Relaxed structures from a DFT study of interstitial Mo in BN (P63/mmc)

They can include metastable forms and reference structures, such as a clean host or a free molecule. Learned potentials proposed many of the starting structures, and made any amorphous part.

A periodic cell (B48MoN48, charge +4, net moment 2 μB), relaxed in r2SCAN+rVV10 with forces of up to 0.21 eV/Å left:
97
Lattice="3.7508 -6.4965 6.5286 -7.5016 0 6.5286 -5.001 -8.662 0" pbc="T T T"
Mo -0.379 -0.221 0.266
B -2.481 -7.213 1.589
N -2.506 -5.784 1.595
B -1.245 -5.065 1.61
N -3.735 -3.595 1.647
N -3.789 -7.965 1.716
B -3.735 -5.035 1.673
N -1.244 -3.615 1.704
B -2.487 -2.894 1.726
N -4.993 -5.747 1.798
B 0.007 -2.934 1.788
N -2.462 -1.423 1.865
B -3.676 -9.418 1.99
N -6.233 -7.936 1.985
B -4.988 -7.139 1.99
N 0.011 -1.436 1.988
B -6.288 -9.406 2.527
N -6.257 -9.379 4.28
B -7.524 -10.121 4.682
B -4.976 -10.11 4.673
B -6.247 -7.907 4.671
B -3.751 -12.248 4.849
N -5.001 -11.532 4.773
N -8.746 -9.381 4.842
N -3.752 -9.377 4.785
B -8.742 -7.936 4.838
B -3.738 -7.93 4.831
N -7.493 -7.219 4.786
N -4.998 -7.218 4.778
B -0.012 -5.766 4.813
N -1.246 -5.044 4.842
N 1.245 -5.035 4.766
B -1.247 -3.608 4.8
N -2.494 -2.876 4.797
B -2.494 -10.096 4.912
N -1.249 -9.378 4.932
B -1.253 -7.937 4.889
N -2.496 -7.212 4.867
N 0.005 -7.21 4.862
B -7.494 -5.768 4.859
B -4.993 -5.766 4.882
B -2.497 -5.767 4.878
N -6.244 -5.054 4.878
N -3.745 -5.048 4.906
B -6.236 -3.622 4.869
B -3.742 -3.611 4.897
N -4.996 -2.885 4.932
N -2.501 -11.544 4.956
B -4.973 -1.463 4.96
N -6.249 -12.275 8.137
B -7.5 -11.556 8.142
B -5.008 -11.546 8.14
N -7.5 -10.113 8.117
N -4.999 -10.108 8.097
B -6.25 -9.389 8.094
B -3.753 -9.382 8.114
N -8.764 -7.949 8.095
N -6.255 -7.947 8.082
N -3.748 -7.941 8.117
B -7.5 -7.225 8.083
B -5.003 -7.225 8.093
B -2.498 -7.217 8.127
N -7.506 -5.782 8.099
N -5.004 -5.781 8.133
N -2.499 -5.779 8.149
B -6.253 -5.068 8.134
B -3.752 -5.061 8.135
N -3.744 -12.27 8.213
B -2.504 -11.527 8.24
N -2.493 -10.098 8.159
B -8.731 -9.391 8.174
B -1.245 -9.376 8.168
N -1.234 -7.935 8.163
N 0.005 -5.77 8.247
B -1.257 -5.049 8.165
N -6.251 -3.614 8.218
N -3.749 -3.619 8.172
B -4.987 -2.912 8.245
B -3.782 -13.688 8.319
N -9.98 -10.122 8.325
B -0.003 -7.206 8.255
B -3.726 -7.992 11.238
B -5.032 -5.727 11.249
N -3.743 -9.396 11.296
B -7.469 -14.418 11.43
N -6.246 -13.713 11.427
N -4.998 -11.55 11.413
B -5.004 -10.118 11.365
N -6.247 -9.384 11.411
B -6.291 -7.962 11.38
N -4.986 -7.209 11.371
B -6.246 -12.26 11.453
B -8.753 -12.237 11.55
N -7.501 -11.551 11.519
B -7.508 -10.103 11.465
N -2.52 -7.22 11.543
N -8.764 -13.735 11.573

A periodic cell (B48MoN48, charge +4, net moment 4 μB), relaxed in r2SCAN+rVV10 with forces of up to 0.21 eV/Å left:
97
Lattice="3.7508 -6.4965 6.5286 -7.5016 0 6.5286 -5.001 -8.662 0" pbc="T T T"
B -1.246 -5.053 1.628
B -2.472 -7.201 1.689
N -2.503 -5.775 1.665
B -3.745 -5.042 1.725
N -3.753 -3.609 1.693
N -1.251 -3.606 1.662
B -2.508 -2.899 1.724
B 0 -2.921 1.679
N -6.238 -7.949 1.78
N -3.765 -7.948 1.784
N -5.003 -5.759 1.822
N -2.513 -1.451 1.82
N 0 -1.429 1.778
B -3.702 -9.412 1.945
B -5.002 -7.162 1.95
B -1.298 -0.75 1.95
N 1.235 -5.043 4.711
B -3.762 -12.257 4.832
B -8.737 -7.937 4.82
B -0.018 -5.773 4.818
B -6.244 -3.624 4.814
B -4.975 -1.459 4.842
N -2.503 -11.553 4.887
N -5.005 -11.544 4.89
B -7.504 -10.11 4.916
B -5.003 -10.103 4.935
B -2.498 -10.103 4.935
N -8.756 -9.379 4.874
N -6.255 -9.384 4.915
N -3.751 -9.385 4.929
N -1.251 -9.382 4.938
B -6.25 -7.939 4.925
B -3.751 -7.94 4.948
B -1.255 -7.941 4.92
N -7.497 -7.217 4.87
N -5 -7.219 4.922
N -2.501 -7.219 4.928
N 0.002 -7.216 4.867
B -7.502 -5.773 4.857
B -5.001 -5.774 4.918
B -2.506 -5.775 4.919
N -6.251 -5.056 4.873
N -3.752 -5.05 4.924
N -1.256 -5.053 4.885
B -3.75 -3.61 4.912
B -1.253 -3.61 4.9
N -5.006 -2.884 4.871
N -2.502 -2.887 4.921
Mo -1.25 -15.156 6.528
N -6.25 -12.27 8.133
B -5.003 -11.545 8.143
N -4.999 -10.104 8.13
B -6.247 -9.383 8.134
B -3.75 -9.382 8.137
N -6.251 -7.939 8.125
N -3.754 -7.937 8.132
B -7.497 -7.214 8.133
B -5.003 -7.215 8.106
B -2.503 -7.22 8.13
N -7.503 -5.773 8.115
N -5.001 -5.77 8.126
N -2.498 -5.775 8.14
B -6.255 -5.055 8.12
B -3.749 -5.052 8.12
B -1.251 -5.047 8.139
B -3.778 -13.698 8.213
N -3.749 -12.273 8.184
B -7.499 -11.548 8.153
B -2.509 -11.535 8.24
N -7.498 -10.104 8.167
N -2.502 -10.103 8.182
B -8.734 -9.383 8.233
B -1.253 -9.383 8.197
N -8.753 -7.94 8.184
N -1.254 -7.939 8.186
B -0.014 -7.219 8.236
N 0.002 -5.777 8.182
N -6.25 -3.605 8.167
N -3.748 -3.611 8.163
B -4.992 -2.899 8.221
N -9.987 -10.113 8.34
B -7.455 -14.406 11.106
B -3.75 -7.995 11.102
B -5.051 -5.745 11.107
N -6.239 -13.707 11.236
N -3.749 -9.398 11.231
N -8.754 -13.727 11.276
B -6.245 -12.259 11.331
B -5.008 -10.114 11.327
N -4.987 -7.208 11.268
N -2.515 -7.207 11.275
B -8.752 -12.235 11.375
N -7.501 -11.55 11.393
N -5.002 -11.546 11.361
B -7.509 -10.102 11.425
N -6.251 -9.382 11.386
B -6.28 -7.956 11.361

A periodic cell (B48MoN48, charge +2, net moment 2 μB), relaxed in r2SCAN+rVV10 with forces of up to 0.18 eV/Å left:
97
Lattice="3.7508 -6.4965 6.5286 -7.5016 0 6.5286 -5.001 -8.662 0" pbc="T T T"
B -1.245 -5.056 1.625
B -2.473 -7.205 1.69
N -2.502 -5.775 1.654
B -3.748 -5.042 1.699
N -3.752 -3.607 1.67
N -1.25 -3.607 1.651
B -2.507 -2.894 1.697
B 0.001 -2.915 1.679
N -6.245 -7.943 1.815
N -3.755 -7.949 1.785
N -5.001 -5.753 1.773
N -2.52 -1.453 1.774
N 0.005 -1.434 1.779
B -3.704 -9.41 1.929
B -5.006 -7.17 1.865
B -1.295 -0.74 1.868
N 1.233 -5.041 4.711
B -3.763 -12.258 4.83
B -8.741 -7.939 4.841
B -0.018 -5.77 4.817
B -6.247 -3.621 4.835
B -4.977 -1.459 4.831
N -5.004 -11.546 4.893
N -2.504 -11.549 4.88
B -7.498 -10.108 4.922
B -5.006 -10.104 4.939
B -2.503 -10.099 4.927
N -8.753 -9.383 4.88
N -6.252 -9.379 4.933
N -3.754 -9.384 4.928
N -1.251 -9.383 4.929
B -6.25 -7.936 4.935
B -3.749 -7.939 4.946
B -1.256 -7.94 4.913
N -7.501 -7.218 4.888
N -4.998 -7.22 4.934
N -2.5 -7.217 4.921
N -0.001 -7.214 4.862
B -7.498 -5.775 4.876
B -5.001 -5.777 4.923
B -2.504 -5.773 4.917
N -6.249 -5.055 4.888
N -3.753 -5.054 4.925
N -1.254 -5.05 4.884
B -3.748 -3.614 4.912
B -1.256 -3.607 4.902
N -5.002 -2.886 4.872
N -2.504 -2.886 4.924
Mo 3.746 -6.496 6.525
N -6.25 -12.271 8.131
B -5.005 -11.545 8.142
N -5 -10.105 8.129
B -6.247 -9.382 8.136
B -3.754 -9.381 8.131
N -6.253 -7.938 8.132
N -3.751 -7.937 8.12
B -7.498 -7.217 8.14
B -5.001 -7.22 8.108
B -2.502 -7.216 8.12
N -7.5 -5.774 8.124
N -5.002 -5.775 8.126
N -2.502 -5.773 8.121
B -6.25 -5.055 8.127
B -3.751 -5.053 8.115
B -1.254 -5.049 8.132
B -3.775 -13.698 8.224
N -3.749 -12.27 8.182
B -7.498 -11.549 8.151
B -2.505 -11.534 8.219
N -7.496 -10.105 8.169
N -2.503 -10.101 8.166
B -8.734 -9.387 8.236
B -1.254 -9.382 8.179
N -8.753 -7.943 8.191
N -1.255 -7.94 8.168
B -0.015 -7.218 8.214
N 0.001 -5.774 8.175
N -6.25 -3.606 8.173
N -3.748 -3.611 8.161
B -4.99 -2.899 8.223
N -9.985 -10.116 8.342
B -5.048 -5.748 11.125
B -7.459 -14.417 11.185
B -3.746 -7.986 11.188
N -2.506 -7.214 11.24
N -8.758 -13.721 11.275
N -6.235 -13.703 11.281
N -3.751 -9.403 11.28
N -4.998 -7.209 11.267
B -6.246 -12.262 11.357
B -8.756 -12.24 11.375
N -5 -11.551 11.384
N -7.504 -11.549 11.403
B -7.506 -10.1 11.428
B -5.004 -10.116 11.355
N -6.249 -9.382 11.398
B -6.28 -7.952 11.362

A periodic cell (B48MoN48), relaxed in r2SCAN+rVV10 with forces of up to 0.17 eV/Å left:
97
Lattice="3.7508 -6.4965 6.5286 -7.5016 0 6.5286 -5.001 -8.662 0" pbc="T T T"
B -1.251 -5.052 1.625
B -2.492 -7.213 1.691
N -2.503 -5.774 1.654
B -3.755 -5.044 1.689
N -3.754 -3.606 1.665
N -1.252 -3.608 1.653
B -2.508 -2.887 1.69
B 0.001 -2.897 1.686
B -3.723 -9.399 1.789
N -6.253 -7.938 1.831
N -3.75 -7.939 1.831
B -5.001 -7.187 1.791
N -5.003 -5.747 1.756
N -2.524 -1.455 1.757
N 0 -1.446 1.832
B -1.276 -0.736 1.792
B -0.01 -5.766 4.844
N 1.224 -5.037 4.769
B -6.253 -3.618 4.845
B -4.994 -1.448 4.84
B -3.761 -12.266 4.856
N -5.007 -11.543 4.908
N -2.503 -11.549 4.891
B -7.503 -10.104 4.929
B -5.004 -10.102 4.945
B -2.502 -10.104 4.931
N -8.754 -9.381 4.892
N -1.25 -9.382 4.93
B -8.745 -7.935 4.855
B -6.249 -7.94 4.937
B -3.751 -7.94 4.948
B -1.252 -7.938 4.916
N -7.495 -7.218 4.897
N -5 -7.219 4.948
N -2.501 -7.217 4.926
N -0.001 -7.214 4.874
B -7.5 -5.776 4.882
B -5.002 -5.777 4.923
B -2.505 -5.772 4.916
N -6.25 -5.058 4.894
N -3.754 -5.052 4.921
N -1.259 -5.049 4.891
B -3.754 -3.608 4.913
B -1.255 -3.605 4.909
N -5.004 -2.887 4.878
N -2.505 -2.885 4.928
N -6.253 -9.382 4.953
N -3.751 -9.383 4.955
Mo -7.502 -0.004 6.526
N -6.248 -12.272 8.128
B -7.497 -11.551 8.145
B -5 -11.548 8.142
N -4.999 -10.104 8.133
B -6.248 -9.384 8.138
B -3.752 -9.379 8.131
N -6.252 -7.939 8.128
N -3.754 -7.937 8.107
B -7.502 -7.218 8.136
B -5.002 -7.216 8.107
B -2.503 -7.217 8.118
N -7.503 -5.774 8.123
N -5.001 -5.773 8.1
N -2.499 -5.775 8.103
B -6.25 -5.052 8.123
B -3.748 -5.055 8.11
B -1.249 -5.053 8.128
N -3.745 -3.614 8.146
B -3.759 -13.708 8.215
N -3.749 -12.269 8.178
B -2.5 -11.538 8.208
N -7.494 -10.107 8.162
N -2.504 -10.098 8.159
B -8.743 -9.39 8.206
B -1.253 -9.381 8.173
N -8.752 -7.942 8.177
N -1.257 -7.939 8.159
B -0.008 -7.222 8.203
N 0.002 -5.776 8.166
N -6.25 -3.608 8.162
B -4.991 -2.891 8.195
N -9.977 -10.12 8.281
N -8.753 -13.711 11.221
N -5.003 -7.218 11.219
N -2.5 -7.219 11.223
B -7.476 -14.421 11.264
N -6.228 -13.702 11.3
N -3.751 -9.41 11.296
B -3.751 -7.969 11.26
B -5.029 -5.758 11.261
B -8.754 -12.26 11.367
B -6.244 -12.27 11.365
N -4.998 -11.55 11.388
N -7.501 -11.549 11.401
B -7.503 -10.104 11.428
B -4.999 -10.112 11.362
N -6.251 -9.383 11.397
B -6.261 -7.943 11.359

A periodic cell (B48MoN48, charge -2), relaxed in r2SCAN+rVV10 with forces of up to 0.11 eV/Å left:
97
Lattice="3.7508 -6.4965 6.5286 -7.5016 0 6.5286 -5.001 -8.662 0" pbc="T T T"
B -1.274 -0.733 1.547
B -1.245 -5.052 1.641
N -3.756 -3.607 1.649
N -1.248 -3.604 1.612
B -2.508 -2.884 1.628
B 0.007 -2.885 1.633
N -2.533 -1.46 1.628
B -2.499 -7.217 1.727
N -2.5 -5.77 1.687
B -3.753 -5.043 1.72
N 0.007 -1.438 1.75
B -3.723 -9.393 1.787
N -6.245 -7.932 1.757
B -4.996 -7.189 1.808
N -5.002 -5.739 1.807
N -3.739 -7.932 1.931
N -0.001 -7.229 4.719
B -8.734 -7.927 4.839
B 0.005 -5.778 4.793
N 1.251 -5.089 4.806
B -5.025 -1.421 4.847
B -3.744 -12.32 4.893
N -4.996 -11.564 4.935
N -2.497 -11.571 4.926
B -7.507 -10.097 4.941
N -8.756 -9.372 4.887
N -1.251 -9.392 4.902
B -1.246 -7.945 4.878
N -7.486 -7.209 4.929
B -7.495 -5.761 4.92
B -2.503 -5.772 4.947
N -1.254 -5.055 4.893
B -6.285 -3.57 4.899
B -1.252 -3.612 4.927
N -5.013 -2.867 4.918
N -2.505 -2.881 4.943
B -4.998 -10.117 4.976
B -2.499 -10.126 4.954
N -6.248 -9.385 4.98
N -3.747 -9.392 5.003
B -6.241 -7.937 4.984
B -3.749 -7.942 5.004
N -4.996 -7.21 5.009
N -2.497 -7.219 4.968
B -5.007 -5.761 4.993
N -6.255 -5.03 4.957
N -3.753 -5.043 4.974
B -3.765 -3.594 4.95
Mo -12.402 -8.595 6.51
N -6.249 -12.275 8.109
B -7.502 -11.555 8.114
N -7.499 -10.114 8.121
N -1.261 -7.943 8.127
B -0.009 -7.229 8.127
N 0.004 -5.777 8.106
B -1.254 -5.061 8.116
N -3.747 -3.616 8.128
B -3.749 -13.712 8.163
N -3.75 -12.269 8.182
B -5.002 -11.544 8.153
B -2.499 -11.536 8.229
N -5.002 -10.106 8.194
N -2.504 -10.1 8.166
B -8.746 -9.393 8.198
B -6.255 -9.374 8.18
B -3.752 -9.364 8.22
B -1.256 -9.381 8.161
N -8.758 -7.947 8.169
B -7.497 -7.23 8.193
B -2.522 -7.23 8.199
N -7.502 -5.776 8.192
N -2.502 -5.778 8.16
B -6.236 -5.058 8.211
B -3.766 -5.065 8.195
N -6.249 -3.606 8.158
B -4.992 -2.891 8.195
N -9.974 -10.123 8.296
N -6.271 -7.953 8.264
N -3.749 -7.944 8.301
N -5.003 -5.764 8.296
B -5.016 -7.222 8.735
N -5.057 -7.248 10.412
B -6.262 -7.945 11.002
B -7.463 -14.412 11.16
N -8.742 -13.734 11.172
N -6.209 -13.69 11.239
N -6.258 -9.377 11.237
N -2.513 -7.195 11.175
B -6.235 -12.26 11.33
B -4.994 -10.089 11.312
N -3.777 -9.353 11.341
B -3.881 -7.836 11.274
B -4.983 -5.939 11.275
B -8.75 -12.301 11.373
N -7.497 -11.556 11.38
N -4.991 -11.537 11.387
B -7.499 -10.109 11.365

A periodic cell (B48MoN48, charge -1, net moment 1 μB), relaxed in r2SCAN+rVV10 with forces of up to 0.19 eV/Å left:
97
Lattice="3.7508 -6.4965 6.5286 -7.5016 0 6.5286 -5.001 -8.662 0" pbc="T T T"
B -1.254 -5.051 1.631
N -1.251 -3.605 1.631
B -2.509 -2.883 1.649
N -2.504 -5.77 1.698
B -3.755 -5.042 1.729
N -3.756 -3.604 1.661
B 0.001 -2.885 1.676
N -2.525 -1.454 1.672
B -1.269 -0.73 1.666
N -6.245 -7.933 1.83
B -2.5 -7.216 1.775
N -5.003 -5.741 1.828
N 0.006 -1.439 1.834
B -3.723 -9.388 1.871
B -4.992 -7.189 1.872
N -3.736 -7.93 2.013
B -8.743 -7.929 4.837
N -0.015 -7.219 4.787
B -0.006 -5.774 4.829
N 1.232 -5.05 4.807
B -5.006 -1.437 4.842
B -3.757 -12.282 4.89
N -2.503 -11.557 4.922
N -5.005 -11.547 4.927
B -7.505 -10.098 4.928
B -2.5 -10.112 4.948
N -8.754 -9.376 4.88
N -1.253 -9.388 4.908
B -6.245 -7.937 4.95
B -1.252 -7.941 4.891
N -7.49 -7.214 4.9
B -7.495 -5.77 4.891
B -2.504 -5.771 4.939
N -6.247 -5.048 4.924
N -1.258 -5.049 4.901
B -6.262 -3.602 4.877
B -3.756 -3.601 4.936
B -1.254 -3.606 4.923
N -5.005 -2.88 4.905
N -2.503 -2.88 4.939
B -5.003 -10.105 4.96
N -6.252 -9.38 4.959
N -3.75 -9.386 4.988
B -3.748 -7.941 4.981
N -4.996 -7.215 4.983
N -2.502 -7.215 4.961
B -5.002 -5.771 4.958
N -3.753 -5.046 4.955
Mo -12.378 -8.582 6.566
N -6.25 -12.276 8.118
B -7.501 -11.555 8.146
B -5.001 -11.551 8.138
N -5.003 -10.108 8.123
B -6.254 -9.388 8.118
B -3.755 -9.382 8.13
N -6.261 -7.946 8.089
N -3.757 -7.941 8.104
N -1.259 -7.941 8.138
B -7.51 -7.223 8.131
B -5.01 -7.222 8.114
B -2.507 -7.222 8.115
N -7.505 -5.776 8.123
N -5.006 -5.777 8.103
N -2.503 -5.779 8.099
N 0.004 -5.776 8.131
B -6.253 -5.054 8.13
B -3.753 -5.058 8.12
B -1.25 -5.058 8.114
B -3.749 -13.712 8.197
N -3.75 -12.271 8.183
B -2.499 -11.54 8.233
N -7.499 -10.113 8.157
N -2.506 -10.1 8.164
B -8.748 -9.393 8.239
B -1.255 -9.382 8.165
N -8.756 -7.947 8.205
B -0.006 -7.224 8.154
N -6.253 -3.608 8.177
N -3.749 -3.617 8.156
B -4.994 -2.89 8.226
N -9.977 -10.124 8.349
N -5.042 -7.242 10.969
B -7.479 -14.421 11.228
N -8.757 -13.718 11.194
B -6.263 -7.945 11.171
N -2.504 -7.217 11.191
N -6.222 -13.699 11.26
B -6.241 -12.269 11.339
B -5.001 -10.106 11.33
N -6.258 -9.393 11.292
N -3.756 -9.395 11.321
B -3.786 -7.935 11.284
B -5.019 -5.81 11.3
B -8.754 -12.278 11.372
N -7.501 -11.556 11.381
N -4.994 -11.549 11.374
B -7.5 -10.111 11.38

A periodic cell (B48MoN48, charge +1, net moment 1 μB), relaxed in r2SCAN+rVV10 with forces of up to 0.14 eV/Å left:
97
Lattice="3.7508 -6.4965 6.5286 -7.5016 0 6.5286 -5.001 -8.662 0" pbc="T T T"
B -1.25 -5.052 1.627
B -2.483 -7.209 1.684
N -2.502 -5.775 1.655
N -5.002 -5.748 1.746
B -3.75 -5.042 1.689
N -3.755 -3.606 1.661
N -1.25 -3.607 1.653
B -2.509 -2.892 1.688
B 0.001 -2.906 1.678
N -2.523 -1.454 1.746
B -3.711 -9.405 1.794
N -6.248 -7.941 1.773
N -3.753 -7.943 1.775
B -5 -7.176 1.793
N 0.002 -1.44 1.774
B -1.284 -0.741 1.792
B -0.016 -5.768 4.849
N 1.222 -5.035 4.78
B -6.25 -3.622 4.849
B -4.986 -1.453 4.849
B -3.763 -12.26 4.858
N -5.008 -11.542 4.905
N -2.502 -11.549 4.889
B -7.503 -10.105 4.924
B -5.003 -10.101 4.938
B -2.5 -10.103 4.925
N -8.755 -9.381 4.89
N -6.253 -9.383 4.938
N -3.749 -9.384 4.94
N -1.249 -9.383 4.926
B -8.74 -7.935 4.854
B -6.247 -7.941 4.932
B -3.749 -7.941 4.943
B -1.253 -7.94 4.916
N -7.494 -7.218 4.894
N -4.997 -7.22 4.936
N -2.499 -7.218 4.925
N -0.001 -7.215 4.876
B -7.499 -5.776 4.882
B -4.999 -5.777 4.923
B -2.506 -5.774 4.92
N -6.248 -5.058 4.896
N -3.752 -5.051 4.924
N -1.26 -5.049 4.897
B -3.752 -3.609 4.915
B -1.256 -3.606 4.911
N -5.005 -2.886 4.881
N -2.505 -2.884 4.926
Mo -12.5 -8.661 6.527
N -6.247 -12.272 8.128
B -7.496 -11.551 8.143
B -5.001 -11.547 8.139
N -5 -10.105 8.13
B -6.247 -9.383 8.133
B -3.754 -9.379 8.131
N -6.254 -7.938 8.129
N -3.756 -7.937 8.118
B -7.5 -7.216 8.137
B -5.005 -7.215 8.111
B -2.507 -7.217 8.122
N -7.504 -5.773 8.128
N -5.003 -5.772 8.114
N -2.499 -5.774 8.116
B -6.252 -5.054 8.128
B -3.749 -5.056 8.116
B -1.251 -5.051 8.13
N -3.745 -3.614 8.148
B -3.767 -13.704 8.205
N -3.748 -12.271 8.173
B -2.503 -11.535 8.205
N -7.494 -10.108 8.157
N -2.505 -10.098 8.158
B -8.737 -9.388 8.204
B -1.255 -9.38 8.172
N -8.752 -7.941 8.177
N -1.259 -7.938 8.16
B -0.013 -7.221 8.2
N 0.002 -5.776 8.164
N -6.251 -3.607 8.164
B -4.989 -2.897 8.196
N -9.975 -10.121 8.273
B -7.468 -14.415 11.261
N -8.755 -13.717 11.279
N -6.229 -13.702 11.309
N -3.751 -9.409 11.307
B -3.753 -7.98 11.26
N -5 -7.214 11.277
N -2.506 -7.216 11.281
B -5.042 -5.751 11.26
B -8.754 -12.251 11.375
B -6.244 -12.265 11.366
N -4.998 -11.55 11.393
N -7.503 -11.55 11.401
B -7.503 -10.104 11.426
B -5.004 -10.114 11.364
N -6.252 -9.381 11.398
B -6.27 -7.947 11.368

A periodic cell (B48MoN48, charge +3, net moment 1 μB), relaxed in r2SCAN+rVV10 with forces of up to 0.18 eV/Å left:
97
Lattice="3.7508 -6.4965 6.5286 -7.5016 0 6.5286 -5.001 -8.662 0" pbc="T T T"
B -1.245 -5.056 1.635
B -2.469 -7.202 1.692
N -2.503 -5.775 1.67
B -3.743 -5.041 1.728
N -3.75 -3.608 1.694
N -1.251 -3.606 1.663
B -2.507 -2.898 1.722
B 0.002 -2.923 1.68
N -6.241 -7.944 1.77
N -3.764 -7.949 1.772
N -5.002 -5.76 1.812
N -2.511 -1.448 1.802
N 0.003 -1.43 1.764
B -3.7 -9.413 1.935
B -5.002 -7.164 1.934
B -1.294 -0.746 1.926
N 1.234 -5.042 4.723
B -3.763 -12.255 4.836
B -8.736 -7.939 4.828
B -0.021 -5.772 4.826
B -6.244 -3.625 4.819
B -4.971 -1.463 4.848
N -2.502 -11.551 4.886
N -5.004 -11.545 4.893
B -7.5 -10.11 4.924
B -5.003 -10.103 4.936
B -2.5 -10.099 4.928
N -8.756 -9.379 4.884
N -6.253 -9.382 4.918
N -3.75 -9.384 4.922
N -1.249 -9.382 4.93
B -6.249 -7.939 4.927
B -3.749 -7.939 4.945
B -1.257 -7.94 4.917
N -7.499 -7.217 4.872
N -5 -7.218 4.919
N -2.5 -7.218 4.925
N 0.002 -7.215 4.871
B -7.501 -5.775 4.857
B -4.998 -5.775 4.92
B -2.504 -5.774 4.923
N -6.252 -5.056 4.873
N -3.752 -5.052 4.929
N -1.254 -5.051 4.892
B -3.746 -3.614 4.919
B -1.254 -3.608 4.908
N -5.006 -2.887 4.877
N -2.503 -2.886 4.928
Mo 3.75 -6.496 6.527
N -6.25 -12.27 8.126
B -7.498 -11.549 8.146
B -5.007 -11.542 8.135
N -5 -10.104 8.125
B -6.249 -9.383 8.13
B -3.754 -9.381 8.133
N -6.253 -7.939 8.128
N -3.754 -7.938 8.134
B -7.496 -7.217 8.136
B -5.005 -7.217 8.109
B -2.504 -7.218 8.127
N -7.504 -5.774 8.123
N -5.002 -5.772 8.132
N -2.499 -5.775 8.136
B -6.253 -5.058 8.125
B -3.749 -5.053 8.118
B -1.254 -5.047 8.129
B -3.783 -13.693 8.206
N -3.747 -12.269 8.177
B -2.509 -11.532 8.234
N -7.5 -10.106 8.162
N -2.5 -10.101 8.18
B -8.732 -9.384 8.228
B -1.252 -9.381 8.197
N -8.754 -7.941 8.183
N -1.253 -7.939 8.181
B -0.016 -7.218 8.225
N 0.003 -5.777 8.17
N -6.25 -3.607 8.168
N -3.749 -3.611 8.161
B -4.99 -2.901 8.217
N -9.987 -10.114 8.331
B -7.458 -14.41 11.127
B -3.751 -7.993 11.12
B -5.054 -5.743 11.119
N -3.751 -9.397 11.242
N -8.756 -13.727 11.29
N -6.241 -13.709 11.251
B -6.246 -12.259 11.332
B -5.01 -10.116 11.325
N -4.989 -7.207 11.281
N -2.513 -7.212 11.284
B -8.755 -12.234 11.374
N -7.502 -11.55 11.391
N -5.004 -11.548 11.36
B -7.508 -10.101 11.419
N -6.25 -9.381 11.384
B -6.283 -7.954 11.362

A periodic cell (B48MoN48, charge -1, net moment 1 μB), relaxed in r2SCAN+rVV10 with forces of up to 0.12 eV/Å left:
97
Lattice="3.7508 -6.4965 6.5286 -7.5016 0 6.5286 -5.001 -8.662 0" pbc="T T T"
B -2.504 -7.221 1.692
N -2.507 -5.777 1.664
B -3.756 -5.043 1.694
B -1.257 -5.05 1.655
N -3.758 -3.603 1.668
N -1.254 -3.612 1.727
B -2.506 -2.888 1.728
B -3.748 -9.413 1.826
N -6.248 -7.944 1.848
N -3.754 -7.946 1.846
B -5.002 -7.19 1.777
N -5.004 -5.742 1.756
B 0 -2.89 1.828
N -2.52 -1.456 1.784
B -1.247 -0.751 1.825
N 0.004 -1.475 2.067
B -3.76 -12.265 4.85
N -2.504 -11.548 4.836
B -0.001 -5.766 4.848
N 1.228 -5.035 4.757
B -6.253 -3.622 4.849
B -5.008 -1.438 4.846
B -7.51 -10.104 4.947
B -2.502 -10.112 4.918
N -8.759 -9.38 4.901
N -1.248 -9.386 4.914
B -8.755 -7.933 4.854
B -1.246 -7.944 4.917
N -7.497 -7.223 4.91
N -2.498 -7.222 4.935
N 0.001 -7.215 4.876
B -7.499 -5.781 4.89
B -4.999 -5.782 4.935
B -2.503 -5.777 4.926
N -6.248 -5.064 4.905
N -3.752 -5.052 4.928
N -1.258 -5.052 4.907
B -3.759 -3.607 4.921
B -1.256 -3.609 4.938
N -5.008 -2.884 4.879
N -2.507 -2.887 4.946
N -5.01 -11.548 4.958
B -5.005 -10.106 4.964
N -6.257 -9.387 4.984
N -3.75 -9.387 4.979
B -6.251 -7.946 4.953
B -3.75 -7.947 4.961
N -4.999 -7.223 4.964
Mo 3.741 -6.5 6.529
N -6.246 -12.269 8.108
B -4.994 -11.55 8.132
B -7.497 -11.548 8.115
N -7.494 -10.104 8.146
N -5 -10.105 8.125
N -2.504 -10.093 8.148
B -6.248 -9.379 8.127
B -3.753 -9.375 8.119
N -6.254 -7.935 8.118
N -3.753 -7.934 8.09
N -1.256 -7.934 8.145
B -7.506 -7.213 8.137
B -5.002 -7.21 8.093
B -2.502 -7.21 8.101
N -7.505 -5.771 8.14
N -5.004 -5.77 8.074
N -2.497 -5.769 8.07
B -1.244 -5.052 8.107
B -6.251 -5.044 8.136
B -3.749 -5.049 8.09
N -3.744 -3.608 8.095
B -3.746 -13.719 8.209
N -3.744 -12.272 8.175
B -2.499 -11.535 8.204
B -8.75 -9.39 8.204
B -1.253 -9.375 8.164
N -8.754 -7.941 8.178
B 0.002 -7.223 8.202
N 0.004 -5.776 8.154
N -6.249 -3.608 8.215
B -4.993 -2.891 8.202
N -9.979 -10.121 8.296
N -8.754 -13.679 10.983
B -7.506 -14.405 11.228
B -8.752 -12.265 11.222
N -5 -7.211 11.203
N -2.506 -7.212 11.209
B -5.002 -5.742 11.233
N -6.234 -13.701 11.274
B -6.247 -12.268 11.328
N -7.498 -11.543 11.327
N -3.748 -9.414 11.297
B -3.753 -7.966 11.274
N -4.995 -11.554 11.386
B -7.495 -10.106 11.399
B -4.996 -10.114 11.359
N -6.244 -9.38 11.39
B -6.249 -7.935 11.361
